Relaxed structures: Ge2N2O

Biaxial strain was applied to Ge2N2O in the (100) plane. Positive strain is tensile. The atoms and the rest of the lattice relaxed, so that the only stress is the imposed one.

Ge2N2O (Cmc21), -1% biaxial strain in the (100) plane, relaxed in PBE (VASP):
{"group": "Cmc2_1", "cell": {"a": 9.473, "b": 5.781, "c": 5.127}, "sites": [["Ge", "8b", 0.1735, 0.1568, 0.2249], ["N", "8b", 0.2061, 0.1292, 0.8735], ["O", "4a", 0, 0.2477, 0.3105]]}

Ge2N2O (Cmc21), +1% biaxial strain in the (100) plane, relaxed in PBE (VASP):
{"group": "Cmc2_1", "cell": {"a": 9.391, "b": 5.897, "c": 5.23}, "sites": [["Ge", "8b", 0.1769, 0.1515, 0.2243], ["N", "8b", 0.2118, 0.1267, 0.8778], ["O", "4a", 0, 0.2344, 0.3031]]}

Ge2N2O (Cmc21), +2% biaxial strain in the (100) plane, relaxed in PBE (VASP):
{"group": "Cmc2_1", "cell": {"a": 9.349, "b": 5.956, "c": 5.282}, "sites": [["Ge", "8b", 0.1787, 0.149, 0.2241], ["N", "8b", 0.2144, 0.1258, 0.8798], ["O", "4a", 0, 0.2283, 0.2995]]}

Ge2N2O (Cmc21), +2% biaxial strain in the (100) plane, other dimensions held, relaxed in PBE (VASP):
{"group": "Cmc2_1", "cell": {"a": 9.433, "b": 5.956, "c": 5.282}, "sites": [["Ge", "8b", 0.1783, 0.1491, 0.2244], ["N", "8b", 0.2158, 0.1253, 0.8804], ["O", "4a", 0, 0.2246, 0.2976]]}
